Relaxed structures: HfZrN2

A uniaxial stress strained HfZrN2 along [1-100]. Positive strain is tensile. The atoms and the rest of the lattice relaxed, so that the only stress is the imposed one.

HfZrN2 (P-6m2), -1.6% uniaxial strain along [1-100], relaxed in PBEsol (VASP):
{"group": "Amm2", "cell": {"a": 5.429, "b": 3.155, "c": 5.355}, "sites": [["Hf", "2a", 0, 0, 0.333], ["N", "4c", 0.2458, 0, 0.0001], ["Zr", "2b", 0.5, 0, 0.6668]]}

HfZrN2 (P-6m2), -0.8% uniaxial strain along [1-100], relaxed in PBEsol (VASP):
{"group": "Amm2", "cell": {"a": 5.42, "b": 3.148, "c": 5.399}, "sites": [["Hf", "2a", 0, 0, 0.3331], ["N", "4c", 0.2459, 0, 0], ["Zr", "2b", 0.5, 0, 0.6668]]}

HfZrN2 (P-6m2), +0.8% uniaxial strain along [1-100], relaxed in PBEsol (VASP):
{"group": "Amm2", "cell": {"a": 5.405, "b": 3.135, "c": 5.486}, "sites": [["Hf", "2a", 0, 0, 0.6663], ["N", "4c", 0.246, 0, 0], ["Zr", "2b", 0.5, 0, 0.3336]]}

HfZrN2 (P-6m2), +1.6% uniaxial strain along [1-100], relaxed in PBEsol (VASP):
{"group": "Amm2", "cell": {"a": 5.398, "b": 3.129, "c": 5.529}, "sites": [["Hf", "2a", 0, 0, 0.6659], ["N", "4c", 0.246, 0, 0.0001], ["Zr", "2b", 0.5, 0, 0.334]]}

HfZrN2 (P-6m2), +1.6% uniaxial strain along [1-100], other dimensions held, relaxed in PBEsol (VASP):
{"group": "Amm2", "cell": {"a": 5.411, "b": 3.142, "c": 5.529}, "sites": [["Hf", "2a", 0, 0, 0.666], ["N", "4c", 0.2459, 0, 0.0001], ["Zr", "2b", 0.5, 0, 0.3339]]}
